Relaxed structures: MnVO4

One point defect at a time was put into MnVO4: Mn-on-V antisite; Mn vacancy; V-on-Mn antisite. The perfect cell has 24 atoms. Its lattice was held, and the atoms relaxed.

A neutral Mn-on-V antisite in MnVO4 (Cmmm), 24-atom cell, spin-polarized, relaxed in PBEsol:
{"group": "Immm", "cell": {"a": 6.284, "b": 6.35, "c": 11.213}, "sites": [["Mn", "2a", 0, 0, 0], ["Mn", "4j", 0, 0.5, 0.1241], ["Mn", "4j", 0, 0.5, 0.3747], ["O", "4e", 0.1959, 0.5, 0.5], ["O", "4f", 0.1979, 0.5, 0], ["O", "8l", 0, 0.1954, 0.1263], ["O", "8l", 0, 0.2, 0.3754], ["O", "8m", 0.1967, 0.5, 0.2481], ["V", "2c", 0, 0, 0.5], ["V", "4i", 0, 0, 0.2514]]}

A neutral Mn vacancy in MnVO4 (Cmmm), 24-atom cell, spin-polarized, relaxed in PBEsol:
{"group": "C2/m", "cell": {"a": 12.886, "b": 6.284, "c": 6.35, "beta": 119.52}, "sites": [["Mn", "2c", 0, 0, 0.5], ["Mn", "4i", 0.242, 0.5, 0.2292], ["O", "4i", 0, 0, 0.801], ["O", "4i", 0.0004, 0.5, 0.3093], ["O", "4i", 0.2459, 0.5, 0.5408], ["O", "4i", 0.2468, 0.5, 0.946], ["O", "8j", 0.1244, 0.1963, 0.6247], ["O", "8j", 0.1398, 0.285, 0.1377], ["V", "4i", 0.1204, 0.5, 0.5798], ["V", "4i", 0.1243, 0, 0.1072]]}
